Relaxed structures from a DFT study of interstitial Mn in Si2ON2 (Cmc21)

They can include metastable forms and reference structures, such as a clean host or a free molecule. Learned potentials proposed many of the starting structures, and made any amorphous part.

A periodic cell (MnN32O16Si32, charge -3), relaxed in HSE06:
81
Lattice="8.8846 -5.5009 0 -8.8846 -5.5009 0 0 -5.5009 -9.712" pbc="T T T"
Si -7.299 -10.165 -9.693
Si 7.3 -10.166 -9.693
O -4.476 -12.591 -9.513
O 4.479 -12.594 -9.513
O 0.002 -9.937 -9.521
O 0.001 -15.262 -9.431
N -2.54 -14.421 -8.973
N 2.54 -14.419 -8.972
N -6.991 -11.672 -8.978
N -1.982 -11.677 -8.961
N 1.987 -11.676 -8.959
N 6.992 -11.673 -8.981
N -2.463 -8.915 -8.967
N 2.466 -8.913 -8.968
O -0.001 -7.545 -7.574
Si -1.584 -11.832 -7.298
Si 1.589 -11.831 -7.296
Si -5.97 -9.101 -7.279
Si 5.973 -9.102 -7.279
Si -2.789 -9.012 -7.281
Si 2.791 -9.009 -7.281
Si -1.229 -6.393 -7.288
Si 1.226 -6.394 -7.287
O 0.002 -12.191 -7.098
O -4.37 -9.319 -7.067
O 4.372 -9.313 -7.062
Mn 0.001 -4.579 -6.765
N -2.507 -13.06 -6.55
N 2.514 -13.057 -6.549
N -6.832 -10.33 -6.543
N -1.914 -10.316 -6.542
N 1.917 -10.314 -6.543
N 6.832 -10.335 -6.545
N -2.408 -7.531 -6.527
N 2.407 -7.529 -6.525
Si -1.577 -10.16 -4.865
Si 1.581 -10.16 -4.865
Si -6.025 -7.461 -4.865
Si 6.029 -7.462 -4.867
Si -2.84 -7.376 -4.891
Si 2.843 -7.374 -4.891
Si -1.243 -4.694 -4.867
Si 1.246 -4.694 -4.868
O 0.002 -9.878 -4.596
O -4.441 -7.143 -4.639
O 4.445 -7.14 -4.644
N -1.972 -11.665 -4.113
N 1.976 -11.663 -4.111
N -6.487 -8.931 -4.136
N -2.483 -8.912 -4.116
N 2.486 -8.911 -4.117
N 6.487 -8.933 -4.136
N -1.926 -6.179 -4.104
N 1.929 -6.179 -4.103
O 0.002 -4.475 -3.687
Si -2.878 -9.05 -2.451
Si 2.88 -9.048 -2.452
Si -1.541 -6.299 -2.455
Si 1.544 -6.299 -2.454
Si -2.822 -3.574 -2.492
Si 2.824 -3.572 -2.492
Si -7.299 -6.307 -2.439
Si 7.302 -6.307 -2.441
O -4.462 -9.355 -2.257
O 4.463 -9.355 -2.257
O 0.001 -12.083 -2.224
O 0.001 -6.706 -2.093
N -1.958 -10.296 -1.676
N 1.96 -10.294 -1.676
N -6.412 -7.569 -1.687
N 6.415 -7.57 -1.688
N -2.497 -7.55 -1.689
N 2.501 -7.549 -1.687
N -2.001 -4.833 -1.655
N 2.004 -4.833 -1.655
Si -2.9 -7.417 -0.023
Si 2.902 -7.416 -0.022
Si -1.585 -4.675 -0.012
Si 1.589 -4.675 -0.013
Si -2.812 -1.896 -0.002
Si 2.814 -1.893 -0.001

A periodic cell (MnN32O16Si32, charge -4, net moment 1 μB), relaxed in HSE06:
81
Lattice="8.8846 -5.5009 0 -8.8846 -5.5009 0 0 -5.5009 -9.712" pbc="T T T"
Si -7.306 -10.162 -9.711
Si 7.308 -10.161 -9.71
O 0.002 -15.223 -9.584
O -4.474 -12.601 -9.516
O 4.478 -12.601 -9.517
O 0.002 -9.951 -9.525
N -2.527 -14.419 -8.973
N 2.529 -14.42 -8.974
N -6.997 -11.669 -9
N -1.992 -11.675 -8.955
N 1.995 -11.675 -8.954
N 6.999 -11.669 -9.001
N -2.462 -8.911 -8.968
N 2.465 -8.911 -8.969
O 0.001 -7.589 -7.606
Si -1.59 -11.828 -7.294
Si 1.593 -11.829 -7.293
Si -5.986 -9.116 -7.275
Si 5.989 -9.115 -7.274
Si -2.793 -9.001 -7.281
Si 2.796 -9.001 -7.281
Si -1.201 -6.392 -7.301
Si 1.203 -6.393 -7.301
O 0.001 -12.136 -7.112
O -4.374 -9.3 -7.085
O 4.377 -9.298 -7.082
Mn 0.001 -4.64 -6.658
N -2.503 -13.06 -6.553
N 2.507 -13.061 -6.552
N -6.8 -10.357 -6.538
N 6.802 -10.358 -6.538
N -1.934 -10.315 -6.54
N 1.938 -10.315 -6.541
N -2.401 -7.532 -6.529
N 2.403 -7.532 -6.528
Si -1.583 -10.154 -4.869
Si 1.587 -10.155 -4.87
Si -6.038 -7.469 -4.869
Si 6.04 -7.469 -4.87
Si -2.841 -7.362 -4.899
Si 2.844 -7.36 -4.898
Si -1.216 -4.674 -4.834
Si 1.218 -4.675 -4.834
O -4.45 -7.156 -4.653
O 4.454 -7.152 -4.655
O 0.002 -9.878 -4.614
N -1.974 -11.66 -4.118
N 1.977 -11.66 -4.116
N -6.498 -8.924 -4.113
N -2.481 -8.903 -4.118
N 2.485 -8.904 -4.12
N 6.498 -8.924 -4.113
N -1.955 -6.168 -4.09
N 1.956 -6.169 -4.089
O 0.001 -4.598 -3.557
Si -2.878 -9.037 -2.455
Si 2.88 -9.036 -2.456
Si -1.522 -6.285 -2.459
Si 1.524 -6.286 -2.458
Si -2.82 -3.571 -2.482
Si 2.822 -3.571 -2.482
Si -7.294 -6.303 -2.445
Si 7.297 -6.303 -2.446
O -4.462 -9.342 -2.256
O 4.464 -9.342 -2.255
O 0.001 -12.067 -2.233
O 0.001 -6.753 -2.058
N -1.984 -10.3 -1.688
N 1.987 -10.3 -1.69
N -6.416 -7.568 -1.685
N 6.418 -7.567 -1.687
N -2.496 -7.542 -1.689
N 2.498 -7.543 -1.688
N -2.012 -4.835 -1.64
N 2.015 -4.836 -1.641
Si -2.895 -7.421 -0.025
Si 2.898 -7.42 -0.024
Si -1.589 -4.676 -0.005
Si 1.592 -4.676 -0.006
Si -2.808 -1.89 -0.003
Si 2.811 -1.889 -0.002

A periodic cell (MnN32O16Si32, charge +3, net moment 4 μB), relaxed in HSE06:
81
Lattice="8.8846 -5.5009 0 -8.8846 -5.5009 0 0 -5.5009 -9.712" pbc="T T T"
O 0.003 -15.117 -9.511
Mn 0.002 -12.481 -9.45
O 0.003 -10.088 -9.471
O -4.486 -12.557 -9.435
O 4.492 -12.557 -9.437
N -2.513 -14.437 -8.955
N 2.518 -14.438 -8.957
N -1.897 -11.762 -9.038
N 1.901 -11.763 -9.037
N -7.014 -11.67 -8.963
N 7.018 -11.669 -8.963
N 2.472 -8.918 -8.951
N -2.466 -8.916 -8.95
O 0.002 -12.278 -7.484
Si -1.658 -11.848 -7.273
Si 1.663 -11.85 -7.272
Si -5.982 -9.115 -7.274
Si -2.845 -9.063 -7.271
Si 2.85 -9.063 -7.272
Si 5.987 -9.115 -7.273
Si -1.552 -6.321 -7.271
Si 1.557 -6.322 -7.27
O -4.408 -9.419 -7.054
O 4.413 -9.419 -7.054
O 0.002 -6.646 -6.995
N -1.898 -10.339 -6.557
N 1.904 -10.34 -6.558
N -2.514 -13.086 -6.526
N 2.519 -13.088 -6.526
N -6.928 -10.324 -6.517
N 6.933 -10.324 -6.516
N -2.476 -7.569 -6.527
N 2.48 -7.57 -6.526
Si -1.566 -10.188 -4.852
Si 1.571 -10.189 -4.852
Si -2.837 -7.423 -4.852
Si 2.842 -7.423 -4.851
Si -5.969 -7.424 -4.837
Si 5.974 -7.424 -4.838
Si -1.557 -4.66 -4.846
Si 1.563 -4.661 -4.847
O 0.003 -9.871 -4.627
O -4.404 -7.074 -4.607
O 4.409 -7.074 -4.606
O 0.003 -4.291 -4.607
N -1.949 -11.696 -4.115
N 1.953 -11.697 -4.115
N -6.349 -8.944 -4.111
N -2.493 -8.946 -4.117
N 2.497 -8.946 -4.118
N 6.354 -8.943 -4.11
N -1.855 -6.205 -4.082
N 1.859 -6.206 -4.081
Si -2.866 -9.119 -2.454
Si 2.87 -9.12 -2.455
Si -7.321 -6.346 -2.444
Si -1.601 -6.331 -2.407
Si 1.606 -6.333 -2.406
Si 7.325 -6.345 -2.444
Si -2.897 -3.566 -2.444
Si 2.902 -3.566 -2.445
O 0.002 -12.183 -2.193
O -4.429 -9.411 -2.156
O 4.433 -9.412 -2.157
O 0.002 -6.667 -1.827
N -1.922 -10.332 -1.683
N 1.927 -10.332 -1.684
N -6.388 -7.576 -1.674
N -2.5 -7.599 -1.676
N 2.505 -7.6 -1.675
N 6.392 -7.575 -1.675
N -1.958 -4.813 -1.687
N 1.964 -4.814 -1.688
Si -2.981 -7.492 -0.043
Si 2.986 -7.492 -0.042
Si -7.32 -4.66 -0.02
Si 7.325 -4.658 -0.019
Si -1.614 -4.623 -0.042
Si 1.619 -4.624 -0.043
Si -2.817 -1.889 -0.007
Si 2.822 -1.889 -0.006

A periodic cell (MnN32O16Si32, charge -5), relaxed in HSE06:
81
Lattice="8.8846 -5.5009 0 -8.8846 -5.5009 0 0 -5.5009 -9.712" pbc="T T T"
Si 2.854 -13.018 -9.7
Si 1.626 -10.188 -9.701
Si 2.767 -7.334 -9.71
O -4.493 -12.568 -9.55
O 4.455 -12.695 -9.508
O 0.028 -9.961 -9.514
N -2.546 -14.403 -9.006
N -1.983 -11.667 -8.981
N 6.957 -11.639 -9.023
N -2.425 -8.9 -8.988
N 2.489 -8.907 -8.96
N 2.421 -14.431 -8.853
N 2.017 -11.688 -8.94
Si -7.824 -10.111 -8.903
N 1.848 -6.189 -8.904
O -0.071 -7.6 -7.601
Si -1.567 -11.811 -7.321
Si 1.619 -11.838 -7.28
Si 6.02 -9.098 -7.308
Si -2.768 -8.976 -7.304
Si 2.826 -9.027 -7.279
Si 1.191 -6.507 -7.268
Si -1.22 -6.347 -7.34
Si -5.958 -9.099 -7.211
O 0.017 -12.158 -7.111
O -4.34 -9.294 -7.098
O 4.416 -9.315 -7.067
Mn 0.127 -4.673 -6.747
N -2.482 -13.046 -6.583
N -1.9 -10.291 -6.569
N 6.886 -10.311 -6.556
N -2.43 -7.485 -6.551
N 2.535 -13.046 -6.51
N 1.951 -10.322 -6.535
N 2.403 -7.577 -6.501
N -6.703 -10.334 -6.38
Si -1.564 -10.139 -4.889
Si 6.061 -7.459 -4.899
Si 2.863 -7.397 -4.875
Si -2.849 -7.346 -4.912
Si -1.168 -4.682 -4.87
Si 1.603 -10.166 -4.848
Si -6.048 -7.46 -4.83
Si 1.296 -4.716 -4.815
O 4.477 -7.146 -4.685
O 0.011 -9.835 -4.634
O -4.45 -7.13 -4.617
N -1.963 -11.649 -4.157
N -2.495 -8.897 -4.153
N 6.56 -8.91 -4.153
N 1.907 -11.703 -4.144
N -6.506 -8.922 -4.086
N 2.535 -8.926 -4.129
N -1.921 -6.163 -4.12
N 1.969 -6.21 -4.055
O 0.028 -4.554 -3.615
Si -2.925 -9.023 -2.492
Si -1.511 -6.29 -2.476
Si 7.287 -6.283 -2.473
Si -2.781 -3.558 -2.515
Si 2.894 -9.124 -2.433
Si 1.574 -6.351 -2.415
Si -7.297 -6.243 -2.418
Si 2.769 -3.555 -2.448
O -0.025 -12.022 -2.259
O -4.504 -9.273 -2.272
O 4.523 -9.292 -2.316
O 0.011 -6.736 -2.08
N 2.12 -10.369 -1.746
N -2.132 -10.328 -1.73
N -6.514 -7.592 -1.653
N 2.509 -7.595 -1.662
N 6.44 -7.564 -1.707
N -2.501 -7.534 -1.717
N -1.97 -4.825 -1.669
N 2.024 -4.869 -1.629
O -0.065 -9.7 -0.341
Si -2.919 -7.399 -0.051
Si 7.275 -4.638 -0.077
Si -1.56 -4.667 -0.028
Si -2.825 -1.892 -0.03

A periodic cell (MnN32O16Si32, charge -1, net moment 2 μB), relaxed in HSE06:
81
Lattice="8.8846 -5.5009 0 -8.8846 -5.5009 0 0 -5.5009 -9.712" pbc="T T T"
O -4.429 -12.636 -9.49
O 4.42 -12.638 -9.491
O -0.003 -9.877 -9.487
O -0.004 -15.307 -9.341
N -2.489 -14.463 -8.977
N 2.48 -14.464 -8.977
N -1.935 -11.705 -8.969
N 1.926 -11.707 -8.969
N -2.504 -8.941 -8.963
N 2.496 -8.943 -8.965
N -6.869 -11.676 -8.92
N 6.858 -11.674 -8.922
Si -1.587 -11.844 -7.292
Si 1.578 -11.845 -7.292
Si -6.025 -9.105 -7.312
Si -2.88 -9.088 -7.301
Si 2.872 -9.088 -7.302
Si 6.017 -9.104 -7.312
Si -1.586 -6.339 -7.286
Si 1.575 -6.342 -7.286
O -4.451 -9.414 -7.058
O 4.443 -9.413 -7.056
O -0.006 -6.653 -7.062
O -0.005 -12.164 -6.987
N -2.509 -13.097 -6.55
N -1.96 -10.328 -6.561
N 1.953 -10.33 -6.561
N 2.5 -13.098 -6.549
N -6.94 -10.336 -6.52
N 6.931 -10.334 -6.518
N -2.494 -7.592 -6.523
N 2.483 -7.594 -6.522
Si -1.589 -10.182 -4.884
Si 1.581 -10.184 -4.884
Si -6.009 -7.426 -4.869
Si -2.868 -7.443 -4.853
Si 2.859 -7.443 -4.853
Si 6 -7.423 -4.87
Si -1.586 -4.681 -4.852
Si 1.576 -4.682 -4.854
O -0.003 -9.818 -4.711
O -4.438 -7.102 -4.625
O 4.429 -7.099 -4.625
O -0.005 -4.32 -4.616
N -1.919 -11.708 -4.165
N 1.91 -11.71 -4.164
Mn -0.005 -12.396 -4.084
N -2.503 -8.956 -4.107
N 2.496 -8.957 -4.109
N -6.384 -8.94 -4.105
N 6.375 -8.937 -4.106
N -1.939 -6.198 -4.104
N 1.929 -6.199 -4.103
Si 2.831 -9.15 -2.424
Si -2.84 -9.15 -2.423
Si -1.583 -6.348 -2.426
Si 1.573 -6.349 -2.425
Si -2.882 -3.565 -2.419
Si 2.874 -3.566 -2.419
Si -7.658 -6.452 -2.264
Si 7.65 -6.451 -2.264
O -4.433 -9.411 -2.196
O 4.425 -9.409 -2.196
O -0.005 -6.643 -2.188
N -1.882 -10.36 -1.688
N 1.875 -10.362 -1.689
N -6.416 -7.584 -1.667
N -2.48 -7.611 -1.685
N 2.47 -7.613 -1.685
N 6.408 -7.583 -1.669
N -1.971 -4.841 -1.678
N 1.963 -4.843 -1.679
O -0.004 -1.063 -1.076
Si -2.858 -7.458 -0.015
Si 2.849 -7.46 -0.015
Si -7.358 -4.718 -0.014
Si -1.581 -4.681 -0.01
Si 1.573 -4.683 -0.011
Si 7.349 -4.716 -0.013
Si -2.88 -1.927 -0.018
Si 2.872 -1.928 -0.016

A periodic cell (MnN32O16Si32, charge -3, net moment 2 μB), relaxed in HSE06:
81
Lattice="8.8846 -5.5009 0 -8.8846 -5.5009 0 0 -5.5009 -9.712" pbc="T T T"
Si -2.87 -12.884 -9.709
Si 2.874 -12.883 -9.708
Si -2.825 -7.501 -9.705
Si 2.83 -7.499 -9.705
O 0.002 -15.386 -9.525
O -4.472 -12.671 -9.49
O 4.477 -12.675 -9.486
N -2.49 -14.434 -8.977
N 2.492 -14.434 -8.979
Mn 0.002 -12.042 -9.033
N -6.928 -11.696 -8.967
N 6.931 -11.696 -8.968
N -1.978 -11.644 -8.992
N 1.982 -11.642 -8.993
N -2.417 -8.991 -8.976
N 2.424 -8.991 -8.978
Si -2.823 -9.167 -7.332
Si 2.827 -9.166 -7.333
Si -6.015 -9.062 -7.302
Si 6.02 -9.062 -7.3
Si -1.584 -6.361 -7.301
Si 1.588 -6.361 -7.3
Si -1.224 -11.912 -7.191
Si 1.23 -11.912 -7.19
O -4.432 -9.39 -7.092
O 4.436 -9.387 -7.089
O 0.002 -6.63 -7.057
N -2.472 -7.626 -6.554
N 2.475 -7.626 -6.553
N -2.425 -13.1 -6.537
N 2.432 -13.099 -6.537
N -6.9 -10.356 -6.549
N -1.91 -10.36 -6.53
N 1.916 -10.361 -6.53
N 6.904 -10.357 -6.547
O 0.002 -11.997 -5.96
Si -1.528 -10.224 -4.877
Si 1.533 -10.226 -4.877
Si -2.867 -7.479 -4.891
Si 2.872 -7.479 -4.89
Si -6.04 -7.444 -4.893
Si 6.045 -7.444 -4.893
Si -1.585 -4.707 -4.879
Si 1.59 -4.707 -4.88
O -4.446 -7.168 -4.676
O 4.451 -7.168 -4.677
O 0.003 -4.435 -4.667
O 0.003 -9.788 -4.487
N -2.019 -11.679 -4.069
N 2.024 -11.68 -4.067
N -6.408 -8.951 -4.114
N -2.494 -8.972 -4.116
N 2.499 -8.972 -4.117
N 6.413 -8.95 -4.113
N -1.973 -6.215 -4.127
N 1.978 -6.215 -4.126
Si 2.898 -9.097 -2.451
Si -2.893 -9.097 -2.449
Si -1.571 -6.359 -2.447
Si 1.576 -6.36 -2.447
Si -7.292 -6.341 -2.431
Si 7.297 -6.341 -2.431
Si -2.816 -3.619 -2.431
Si 2.821 -3.618 -2.433
O 0.002 -6.793 -2.296
O 0.002 -12.088 -2.239
O -4.471 -9.421 -2.222
O 4.475 -9.421 -2.221
N -1.983 -10.339 -1.669
N 1.987 -10.338 -1.671
N -6.404 -7.601 -1.677
N -2.521 -7.591 -1.692
N 2.527 -7.591 -1.691
N 6.408 -7.601 -1.678
N -1.873 -4.845 -1.728
N 1.878 -4.845 -1.729
O 0.004 -3.453 -0.26
Si -1.223 -4.617 -0.059
Si 1.23 -4.617 -0.06
Si -7.292 -4.686 -0.008
Si 7.295 -4.685 -0.007

A periodic cell (MnN32O16Si32, charge -2, net moment 3 μB), relaxed in HSE06:
81
Lattice="8.8846 -5.5009 0 -8.8846 -5.5009 0 0 -5.5009 -9.712" pbc="T T T"
O 0.001 -15.241 -9.562
O -4.463 -12.599 -9.498
O 4.467 -12.6 -9.499
O 0.002 -9.912 -9.52
N -2.513 -14.432 -8.966
N 2.514 -14.432 -8.968
N -6.999 -11.683 -9
N -1.973 -11.681 -8.958
N 1.976 -11.681 -8.957
N 7.001 -11.682 -9.002
N -2.491 -8.924 -8.961
N 2.493 -8.924 -8.962
O 0 -7.598 -7.495
Si -1.235 -6.448 -7.358
Si 1.236 -6.448 -7.357
Si -1.585 -11.822 -7.293
Si 1.589 -11.823 -7.293
Si -6.017 -9.109 -7.278
Si 6.019 -9.11 -7.277
Si -2.845 -9.03 -7.278
Si 2.847 -9.028 -7.278
O 0.002 -12.14 -7.084
O -4.428 -9.375 -7.042
O 4.43 -9.371 -7.039
Mn 0.001 -4.46 -6.776
N -2.449 -7.52 -6.557
N 2.45 -7.52 -6.556
N -2.491 -13.074 -6.546
N 2.496 -13.074 -6.545
N -6.986 -10.328 -6.547
N -1.954 -10.316 -6.539
N 1.957 -10.316 -6.54
N 6.988 -10.331 -6.548
Si -1.58 -10.156 -4.871
Si 1.584 -10.156 -4.872
Si -6.014 -7.442 -4.867
Si -2.83 -7.362 -4.9
Si 2.833 -7.361 -4.9
Si 6.017 -7.442 -4.869
Si -1.251 -4.614 -4.752
Si 1.254 -4.614 -4.753
O 0.002 -9.88 -4.628
O -4.431 -7.126 -4.646
O 4.434 -7.124 -4.649
N -1.975 -11.662 -4.118
N 1.978 -11.661 -4.116
N -6.461 -8.919 -4.12
N -2.471 -8.893 -4.124
N 2.474 -8.893 -4.126
N 6.462 -8.92 -4.12
N -1.9 -6.162 -4.112
N 1.902 -6.162 -4.112
O 0.002 -4.486 -3.596
Si -2.873 -9.049 -2.463
Si 2.875 -9.048 -2.464
Si -2.841 -3.576 -2.467
Si 2.844 -3.575 -2.468
Si -7.298 -6.315 -2.448
Si -1.54 -6.308 -2.444
Si 1.542 -6.309 -2.443
Si 7.301 -6.314 -2.449
O -4.451 -9.361 -2.259
O 4.453 -9.361 -2.258
O 0.001 -12.09 -2.23
O 0.001 -6.718 -2.084
N -1.976 -10.309 -1.694
N 1.978 -10.308 -1.695
N -6.406 -7.573 -1.686
N -2.498 -7.556 -1.687
N 2.5 -7.556 -1.686
N 6.409 -7.573 -1.687
N -2.007 -4.838 -1.651
N 2.01 -4.838 -1.652
Si -2.887 -7.422 -0.018
Si 2.89 -7.421 -0.017
Si -7.307 -4.668 -0.021
Si -1.586 -4.675 -0.006
Si 1.588 -4.675 -0.007
Si 7.309 -4.667 -0.02
Si -2.832 -1.906 -0.008
Si 2.834 -1.906 -0.007

A periodic cell (MnN32O16Si32, net moment 5 μB), relaxed in HSE06:
81
Lattice="8.8846 -5.5009 0 -8.8846 -5.5009 0 0 -5.5009 -9.712" pbc="T T T"
O -0.01 -15.197 -9.538
O -4.479 -12.575 -9.478
O 4.461 -12.575 -9.477
O -0.01 -9.845 -9.517
Mn -0.008 -12.961 -9.246
N -2.495 -14.415 -8.978
N 2.473 -14.413 -8.979
N -6.993 -11.683 -8.986
N -1.874 -11.73 -9.018
N 1.857 -11.728 -9.018
N 6.974 -11.685 -8.988
N -2.512 -8.951 -8.985
N 2.491 -8.948 -8.987
Si -6.029 -9.056 -7.29
Si -2.862 -9.118 -7.303
Si 2.84 -9.116 -7.304
Si 6.009 -9.058 -7.289
Si -1.581 -6.336 -7.297
Si 1.561 -6.335 -7.296
Si -1.262 -11.902 -7.165
Si 1.242 -11.902 -7.165
O -4.454 -9.385 -7.076
O 4.432 -9.383 -7.075
O -0.01 -6.64 -7.051
N -2.439 -13.073 -6.556
N 2.421 -13.072 -6.555
N -6.941 -10.326 -6.556
N -1.899 -10.332 -6.579
N 1.879 -10.332 -6.58
N 6.92 -10.328 -6.554
N -2.496 -7.587 -6.566
N 2.477 -7.586 -6.565
O -0.011 -11.963 -6.009
Si -1.539 -10.184 -4.896
Si 1.519 -10.184 -4.896
Si -6.039 -7.411 -4.896
Si -2.88 -7.44 -4.895
Si 2.86 -7.437 -4.894
Si 6.019 -7.413 -4.897
Si -1.585 -4.672 -4.881
Si 1.565 -4.671 -4.882
O -4.453 -7.116 -4.679
O 4.434 -7.117 -4.68
O -0.01 -4.373 -4.638
O -0.01 -9.756 -4.524
N -2.009 -11.655 -4.101
N 1.989 -11.654 -4.1
N -6.406 -8.925 -4.126
N -2.509 -8.943 -4.14
N 2.487 -8.941 -4.142
N 6.385 -8.926 -4.125
N -1.951 -6.192 -4.126
N 1.932 -6.19 -4.125
Si -2.888 -9.088 -2.476
Si 2.867 -9.086 -2.477
Si -7.317 -6.325 -2.461
Si -1.595 -6.332 -2.454
Si 1.576 -6.331 -2.453
Si 7.297 -6.327 -2.461
Si -2.875 -3.575 -2.46
Si 2.855 -3.573 -2.461
O -0.01 -12.126 -2.215
O -4.459 -9.395 -2.211
O 4.437 -9.396 -2.211
O -0.01 -6.674 -2.122
N -1.969 -10.322 -1.691
N 1.948 -10.32 -1.693
N -6.412 -7.575 -1.688
N -2.513 -7.582 -1.695
N 2.496 -7.58 -1.694
N 6.393 -7.576 -1.689
N -1.956 -4.822 -1.706
N 1.935 -4.82 -1.707
Si -2.918 -7.401 -0.023
Si 2.9 -7.399 -0.022
Si -7.295 -4.673 -0.035
Si -1.584 -4.681 -0.029
Si 1.565 -4.68 -0.03
Si 7.274 -4.673 -0.034
Si -2.854 -1.933 -0.02
Si 2.836 -1.93 -0.02

A periodic cell (MnN32O16Si32, charge -4, net moment 3 μB), relaxed in HSE06:
81
Lattice="8.8846 -5.5009 0 -8.8846 -5.5009 0 0 -5.5009 -9.712" pbc="T T T"
Si -1.59 -10.18 -9.707
Si 1.593 -10.181 -9.708
Si 2.807 -7.391 -9.711
O -4.478 -12.601 -9.515
O 4.481 -12.601 -9.516
O 0.002 -9.951 -9.518
N -2.52 -14.428 -8.98
N 2.523 -14.428 -8.982
N -7.005 -11.664 -9.001
N 7.007 -11.664 -9.003
N -2.47 -8.914 -8.961
N 2.473 -8.914 -8.961
N -1.991 -11.682 -8.949
N 1.994 -11.682 -8.948
O -0.001 -7.572 -7.646
Si -1.592 -11.829 -7.287
Si 1.596 -11.83 -7.286
Si -6.018 -9.132 -7.283
Si 6.021 -9.132 -7.282
Si -2.819 -9.005 -7.275
Si 2.821 -9.004 -7.275
Si -1.193 -6.386 -7.318
Si 1.192 -6.387 -7.317
O 0.002 -12.064 -7.084
O -4.402 -9.31 -7.08
O 4.405 -9.304 -7.074
N -2.491 -13.078 -6.551
Mn 0.002 -4.462 -6.635
N 2.496 -13.078 -6.549
N -6.851 -10.379 -6.547
N 6.854 -10.381 -6.548
N -1.968 -10.321 -6.535
N 1.972 -10.321 -6.536
N -2.4 -7.53 -6.535
N 2.398 -7.531 -6.533
Si -1.588 -10.158 -4.872
Si 1.591 -10.159 -4.873
Si -6.033 -7.474 -4.87
Si 6.035 -7.474 -4.872
Si -2.831 -7.359 -4.9
Si 2.833 -7.358 -4.899
Si -1.2 -4.663 -4.781
Si 1.203 -4.663 -4.782
O -4.444 -7.157 -4.661
O 4.447 -7.154 -4.664
O 0.002 -9.888 -4.636
N -1.978 -11.667 -4.122
N 1.981 -11.667 -4.12
N -6.49 -8.929 -4.109
N -2.477 -8.901 -4.118
N 2.48 -8.901 -4.12
N 6.491 -8.93 -4.109
N -1.95 -6.166 -4.077
N 1.952 -6.166 -4.076
O 0.002 -4.561 -3.495
Si -2.886 -9.042 -2.458
Si 2.888 -9.042 -2.459
Si 7.292 -6.305 -2.451
Si -2.815 -3.575 -2.473
Si 2.817 -3.575 -2.473
Si -7.289 -6.305 -2.449
Si -1.526 -6.295 -2.443
Si 1.528 -6.296 -2.442
O -4.47 -9.332 -2.26
O 4.472 -9.332 -2.259
O 0.001 -12.045 -2.243
O 0.001 -6.754 -2.05
N -2.028 -10.32 -1.696
N 2.031 -10.32 -1.696
N -6.431 -7.577 -1.679
N -2.497 -7.553 -1.684
N 2.499 -7.553 -1.683
N 6.433 -7.577 -1.681
N -2.02 -4.844 -1.629
N 2.023 -4.845 -1.629
O 0.001 -9.724 -0.065
Si -2.897 -7.426 -0.02
Si 2.9 -7.426 -0.019
Si -7.315 -4.66 -0.021
Si 7.317 -4.659 -0.02
Si -2.804 -1.89 0

A periodic cell (MnN32O16Si32, charge +3, net moment 4 μB), relaxed in DD-RSH-CAM:
81
Lattice="8.8846 -5.5009 0 -8.8846 -5.5009 0 0 -5.5009 -9.712" pbc="T T T"
O 0.003 -15.18 -9.537
O -4.486 -12.628 -9.473
O 4.491 -12.628 -9.473
O 0.003 -10.142 -9.517
Mn 0.002 -12.432 -9.441
N -1.912 -11.758 -9.025
N 1.917 -11.759 -9.026
N -6.973 -11.665 -8.952
N 6.978 -11.664 -8.951
N -2.475 -14.428 -8.942
N 2.481 -14.428 -8.941
N -2.431 -8.913 -8.94
N 2.437 -8.913 -8.939
O 0.002 -12.223 -7.473
Si -1.658 -11.843 -7.266
Si 1.662 -11.843 -7.267
Si -5.986 -9.102 -7.27
Si -2.839 -9.052 -7.27
Si 2.844 -9.053 -7.269
Si 5.991 -9.101 -7.271
Si -1.559 -6.309 -7.267
Si 1.563 -6.309 -7.269
O -4.408 -9.348 -7.095
O 4.413 -9.348 -7.095
O 0.002 -6.565 -7.035
N -2.485 -13.09 -6.514
N 2.488 -13.09 -6.515
N -6.887 -10.331 -6.501
N -1.938 -10.348 -6.545
N 1.943 -10.349 -6.545
N 6.891 -10.33 -6.502
N -2.437 -7.578 -6.513
N 2.441 -7.578 -6.514
Si -1.571 -10.201 -4.849
Si 1.577 -10.201 -4.848
Si -5.972 -7.434 -4.837
Si -2.83 -7.435 -4.848
Si 2.835 -7.437 -4.849
Si 5.977 -7.434 -4.836
Si -1.563 -4.671 -4.845
Si 1.568 -4.671 -4.844
O 0.003 -9.955 -4.671
O -4.402 -7.147 -4.645
O 4.407 -7.147 -4.644
O 0.003 -4.365 -4.641
N -1.99 -11.689 -4.098
N 1.995 -11.69 -4.099
N -6.387 -8.934 -4.097
N -2.452 -8.941 -4.1
N 2.458 -8.941 -4.099
N 6.393 -8.934 -4.097
N -1.893 -6.198 -4.067
N 1.898 -6.199 -4.069
Si -2.862 -9.108 -2.449
Si 2.867 -9.109 -2.448
Si -7.315 -6.334 -2.441
Si -1.599 -6.328 -2.402
Si 1.604 -6.327 -2.403
Si 7.319 -6.334 -2.44
Si -2.888 -3.557 -2.444
Si 2.893 -3.558 -2.443
O 0.002 -12.105 -2.228
O -4.431 -9.338 -2.195
O 4.436 -9.34 -2.196
O 0.002 -6.627 -1.855
N -1.966 -10.341 -1.668
N 1.97 -10.342 -1.667
N -6.43 -7.587 -1.661
N -2.465 -7.605 -1.658
N 2.469 -7.605 -1.659
N 6.434 -7.587 -1.661
N -1.988 -4.821 -1.673
N 1.994 -4.822 -1.672
Si -2.97 -7.504 -0.039
Si 2.975 -7.505 -0.04
Si -7.315 -4.669 -0.016
Si 7.321 -4.669 -0.016
Si -1.614 -4.627 -0.041
Si 1.62 -4.627 -0.04
Si -2.813 -1.9 -0.006
Si 2.818 -1.901 -0.007
